Computed properties of TaWMoRh (P4mm)

TaWMoRh was built from TaNbMoRh (P4mm) by replacing Nb by W.

Our DFT code relaxed the cell in r2SCAN, with our DFT code's soft PAW datasets, plane waves to 500 eV, Gaussian smearing of 0.1 eV. A copy was also relaxed with the hybrid HSE06 (our DFT code).

Computing times, on virtual CPUs of a shared AMD EPYC server
Method | k-points | One run
r2SCAN (our DFT code) | 12×12×6 | 55 s on 1 CPU
SCAN (VASP) | 12×12×6 | not given
HSEsol (our DFT code) | 10×10×5 | 48 s on 4 CPUs
HSE06 (our DFT code) | 10×10×5 | 50 s on 4 CPUs
One run is the wall time to compute the 4-atom cell from scratch, at fixed geometry with those k-points, plus any analysis of its bands, orbitals and charges, which differs between methods.

A machine-learned potential finds that this structure, once disturbed, distorts and gains at least 9 meV per atom. The plasma energy is the unscreened one, from the bands' slopes on the Fermi surface, which was sampled on a fine grid of its own, and not on the k-mesh. It is not the plasmon's energy, which is shifted by transitions between bands. Among metals that have been measured, Drude fits to optical data mostly come within 10% of such values for simple and noble metals. They are up to about 40% lower for transition metals and their compounds, and lower still for strongly correlated ones. The mean over directions is a root mean square. Spin-orbit coupling can matter with Ta and W: in tests on metals with 5d elements, it lowered the plasma energy by 5% typically and 17% at most. The product ρλ of resistivity and mean free path follows from the Fermi surface alone, which was sampled on a fine grid of its own, and not on the k-mesh. It assumes one mean free path λ for all electrons, and gives neither ρ nor λ by itself. The smaller it is, the less resistivity a thin film's or wire's surfaces add. As a guide to real films it is rough: among metals that have been measured, fits to resistivity against thickness match it for some, and are larger for most, at times tenfold. The mean over directions is a harmonic one. Spin-orbit coupling can matter with Ta and W: in tests on W and Pt, it raised ρλ by 10 to 25%. HSE06 tends to make a metal's bands too wide and its moments too large, so a GGA is often nearer to measurement.

The crystal is tetragonal (P4mm). Its primitive cell in extended XYZ format, in Å:
4
Lattice="3.1906 0 0 0 3.1906 0 0 0 6.2175" pbc="T T T"
W 0 0 3.012
Mo 1.595 1.595 1.568
Rh 1.595 1.595 4.67
Ta 0 0 6.193

Method | Formation energy (eV/atom) | Volume per atom (Å³) | Drude plasma energy (mean over directions), in eV | Resistivity times mean free path, ρλ (mean over directions), in 10⁻¹⁶ Ω m²
r2SCAN | −0.095 | 15.82 | 4.87 | 9.1
HSE06 | −0.132 | 15.69 | n/a | n/a

It has no band gap in r2SCAN. It has none in HSEsol or HSE06 either.

At 0 K, PBEsol in our DFT code finds no imaginary vibration at the zone centre, though the machine-learned potential PET-OMat-S finds it unstable, with imaginary vibration in a supercell of 16 atoms (down to 81i cm⁻¹).